Computed properties of YScGaN3 (P3m1)

YScGaN3 was built from YScInN3 (P3m1; itself made from ScN by substitution) by replacing In by Ga.

How was it computed?
Our DFT code relaxed the cell in PBEsol, with our DFT code's soft PAW datasets, plane waves to 420 eV, Gaussian smearing of 0.02 eV. That geometry also served for G0W0@PBE (VASP). A copy was also relaxed with the machine-learned potential PET-OMat-S.

Computing times, on virtual CPUs of a shared Intel Xeon (Granite Rapids) server
Method | k-points | One run
PBEsol (our DFT code) | 9×9×3 | 20 s on 1 CPU
r2SCAN+D3(BJ) (our DFT code) | 9×9×3 | 15 s on 1 CPU
HSE06 (VASP) | 5×5×2 | not given
G0W0@PBE (VASP) | 4×4×2 | not given
PET-OMat-S | n/a | under 1 s on 1 CPU
One run is the wall time to compute the 6-atom cell from scratch, at fixed geometry with those k-points, plus any analysis of its bands, orbitals and charges, which differs between methods.

The G0W0@PBE gap is rough, as its k-mesh is coarse.

What does the calculation predict?
Property | Method and value
Band gap (eV) | PBEsol gives 0.72, G0W0@PBE gives 1.53
Formation energy (eV/atom) | PBEsol gives −1.272, PET-OMat-S gives −1.187
Volume per atom (Å³) | PBEsol gives 11.58, PET-OMat-S gives 11.99
Mean static permittivity | PBEsol gives 50.3
Bulk modulus (GPa) | PBEsol gives 195, PET-OMat-S gives 174
Harmonic-mean electron mass (m_e) | PBEsol gives 0.350

In PBEsol the gap is indirect; the valence edge is mainly N p; the conduction edge is mainly Y d and Sc d.

What is known of its stability?
At 0 K, PBEsol finds no imaginary vibration at the zone centre.

Where are the atoms?
The crystal is trigonal (P3m1). Its primitive cell in extended XYZ format, in Å:
6
Lattice="3.231 0 0 -1.6155 2.7981 0 0 0 7.6859" pbc="T T T"
N 0 1.865 1.379
N 0 0 3.893
N 1.615 0.933 6.219
Sc 1.615 0.933 2.685
Y 0 0 7.639
Ga 0 1.865 5.085

Y has 6 N at 2.34 to 2.35 Å; Sc has 6 N at 2.22 to 2.28 Å; Ga has 6 N at 2.18 to 2.21 Å.